Relaxed structures: Au2AgTe4

One point defect at a time was put into Au2AgTe4: Au-on-Ag antisite; Au interstitial. The perfect cell has 28 atoms. Its lattice was held, and the atoms relaxed.

Au2AgTe4 (C2/c), relaxed in r2SCAN:
{"group": "C2/c", "cell": {"a": 10.382, "b": 14.318, "c": 7.341, "beta": 135.0}, "sites": [["Ag", "4e", 0, 0.3763, 0.75], ["Au", "4a", 0, 0, 0], ["Au", "4d", 0.25, 0.25, 0.5], ["Te", "8f", 0.1672, 0.1646, 0.7326], ["Te", "8f", 0.1847, 0.4146, 0.6018]]}

Au2AgTe4 (C2/c), relaxed in PBEsol:
{"group": "C2/c", "cell": {"a": 10.149, "b": 14.206, "c": 7.177, "beta": 135.0}, "sites": [["Ag", "4e", 0, 0.3754, 0.75], ["Au", "4a", 0, 0, 0], ["Au", "4d", 0.25, 0.25, 0.5], ["Te", "8f", 0.1628, 0.1663, 0.7348], ["Te", "8f", 0.178, 0.4163, 0.5907]]}

A neutral Au-on-Ag antisite in Au2AgTe4 (C2/c), 28-atom cell, relaxed in r2SCAN:
{"group": "C2", "cell": {"a": 10.382, "b": 14.318, "c": 10.382, "beta": 90.0}, "sites": [["Ag", "2b", 0, 0.0005, 0.5], ["Ag", "4c", 0.2493, 0.75, 0.7484], ["Au", "2a", 0, 0.4998, 0], ["Au", "4c", 0.1259, 0.6235, 0.3701], ["Au", "4c", 0.126, 0.3743, 0.63], ["Au", "4c", 0.1292, 0.8779, 0.1267], ["Au", "4c", 0.1308, 0.1243, 0.8745], ["Te", "4c", 0.0093, 0.2863, 0.8258], ["Te", "4c", 0.0113, 0.7901, 0.3236], ["Te", "4c", 0.0704, 0.041, 0.2418], ["Te", "4c", 0.0733, 0.5377, 0.7496], ["Te", "4c", 0.1742, 0.7137, 0.0088], ["Te", "4c", 0.1765, 0.2099, 0.5114], ["Te", "4c", 0.2409, 0.4594, 0.4296], ["Te", "4c", 0.2499, 0.9618, 0.9268]]}

A neutral Au-on-Ag antisite in Au2AgTe4 (C2/c), 28-atom cell, relaxed in PBEsol:
{"group": "C2", "cell": {"a": 10.149, "b": 14.206, "c": 10.149, "beta": 90.0}, "sites": [["Ag", "2b", 0, 0.003, 0.5], ["Ag", "4c", 0.2497, 0.7495, 0.7493], ["Au", "2a", 0, 0.4983, 0], ["Au", "4c", 0.126, 0.6237, 0.3708], ["Au", "4c", 0.1269, 0.3747, 0.6289], ["Au", "4c", 0.1285, 0.8774, 0.1274], ["Au", "4c", 0.1305, 0.1241, 0.8732], ["Te", "4c", 0.0088, 0.2887, 0.8306], ["Te", "4c", 0.0093, 0.7914, 0.3298], ["Te", "4c", 0.0769, 0.043, 0.2429], ["Te", "4c", 0.0785, 0.5398, 0.7487], ["Te", "4c", 0.1685, 0.7113, 0.0086], ["Te", "4c", 0.1711, 0.2086, 0.5097], ["Te", "4c", 0.2431, 0.458, 0.4233], ["Te", "4c", 0.2483, 0.959, 0.9214]]}

A neutral Au interstitial in Au2AgTe4 (C2/c), 28-atom cell, relaxed in r2SCAN:
29
Lattice="-3.6705 3.6705 7.1588 3.6705 -3.6705 7.1588 7.341 7.341 0" pbc="T T T"
Au 7.064 7.175 1.054
Au 3.641 5.423 1.841
Te 1.346 1.249 2.788
Te 5.897 5.837 3.164
Te 2.356 5.002 4.178
Te 4.58 2.24 4.29
Ag 7.195 3.383 4.285
Au 1.662 0.001 5.24
Au 5.471 7.339 5.36
Au 2.03 7.317 5.524
Te -0.627 5.168 6.363
Te 1.222 2.279 6.562
Te 8.694 2.298 6.73
Te 6.009 5.027 6.651
Ag 3.633 3.636 7.377
Te 2.202 -1.228 7.653
Te 5.05 1.197 7.73
Te 5.006 8.542 7.728
Te 2.478 6.148 7.952
Au -0.039 1.838 8.892
Au 0.075 5.505 8.918
Au 7.268 5.522 8.995
Ag 3.646 0.083 10.11
Te 2.235 2.562 10.072
Te 5.044 4.837 10.346
Te 1.399 -1.378 11.213
Te 5.888 8.729 11.158
Au 1.838 3.659 12.518
Ag 0.511 0.725 12.911

A neutral Au interstitial in Au2AgTe4 (C2/c), 28-atom cell, relaxed in PBEsol:
29
Lattice="-3.5884 3.5884 7.103 3.5884 -3.5884 7.103 7.1767 7.1767 0" pbc="T T T"
Au 6.867 7.067 0.99
Au 3.586 5.224 1.817
Te 1.27 1.25 2.743
Te 5.851 5.644 3.101
Ag 6.997 3.232 4.25
Te 2.336 4.823 4.162
Te 4.387 2.22 4.323
Au 1.578 -0.001 5.15
Au 5.321 -0.047 5.346
Au 5.367 7.161 5.258
Au 2.07 7.132 5.513
Te -0.486 5.046 6.312
Te 1.208 2.268 6.505
Te 8.465 2.262 6.635
Te 5.881 4.872 6.571
Ag 3.56 3.565 7.412
Te 2.148 -1.128 7.573
Te 4.858 8.359 7.6
Te 4.888 1.137 7.709
Te 2.507 6.074 7.992
Au -0.044 1.745 8.811
Au 0.083 5.417 8.876
Au 7.063 5.461 8.913
Te 2.19 2.544 9.994
Ag 3.557 0.114 10.091
Te 4.898 4.656 10.274
Te 1.365 -1.296 11.109
Te 5.734 8.463 11.058
Ag 0.558 0.798 12.793
